Au2AlGaSSe3 (P1)

This crystal was derived from Ag2Al2SSe3 (C2) by replacing 50% of the Al by Ga in an ordered pattern, then replacing Ag by Au.

Method
The geometry is from r2SCAN (VASP, 500 eV cutoff). Single-point runs followed with G0W0@r2SCAN (VASP). Values from PBEsol (VASP) follow a separate relaxation.

Computing times, on virtual CPUs of a shared Intel Xeon server
Method | k-points | One run
r2SCAN (VASP) | 5×5×5 | 5.8 min on 4 CPUs
PBEsol (VASP) | 5×5×5 | 3.6 min on 1 CPU
rSCAN (VASP) | 5×5×5 | 12 min on 2 CPUs
MN15-L (VASP) | 5×5×5 | 22 min on 8 CPUs
M06-HF (VASP) | 3×3×3 | 10 min on 12 CPUs
HSE06 (VASP) | 3×3×3 | 4.2 min on 12 CPUs
G0W0@r2SCAN (VASP) | 3×3×3 | 28 min on 16 CPUs
evGW0@r2SCAN (VASP) | 2×2×2 | 17 min on 16 CPUs
One run is the wall time to compute the 8-atom cell from scratch, at fixed geometry with those k-points, plus any analysis of its bands, orbitals and charges, which differs between methods.

An atom moved by 1.2 Å as the cell relaxed, so its bonds may not be those that it was built with. The cell's proportions changed by 26% as it relaxed. The G0W0@r2SCAN k-mesh misses a band edge, which was reached by a step of 0.34 eV along the r2SCAN bands. The formation energy's elemental references include the S8 molecule.

Structure
The crystal is triclinic (P1). Its primitive cell in POSCAR format:
Au2AlGaSSe3
1.0
5.7503 -3.1407 -0.565
5.764 3.1726 -0.5017
-3.0592 0.0465 5.5515
Ga Al S Se Au
1 1 1 3 2
Direct
0.6077 0.6259 0.3349
0.3506 0.4049 0.5934
0.6869 0.3537 0.5213
0.2258 0.7076 0.9696
0.5456 0.0127 0.6911
0.9818 0.4658 0.2173
0.3322 0.9237 0.8386
0.8521 0.923 0.3337

Stability
At 0 K, PBEsol finds no imaginary vibration at the zone centre.

Properties
Method | Band gap (eV) | Formation energy (eV/atom) | Volume per atom (Å³) | Mean static permittivity
r2SCAN | 1.81 | −0.573 | 23.93 | n/a
G0W0@r2SCAN | 2.31 | n/a | n/a | n/a
PBEsol | 1.13 | −0.441 | 22.67 | 11.7

In r2SCAN the gap is indirect; the valence edge is mainly Au d and Au s. The self-consistent evGW0@r2SCAN in the program VASP gives a band gap of 2.37 eV. M06-HF typically makes a semiconductor's gap 4.5 eV too wide. The hybrid M06-HF in the program VASP disagrees on the band gap, giving 7.41 eV.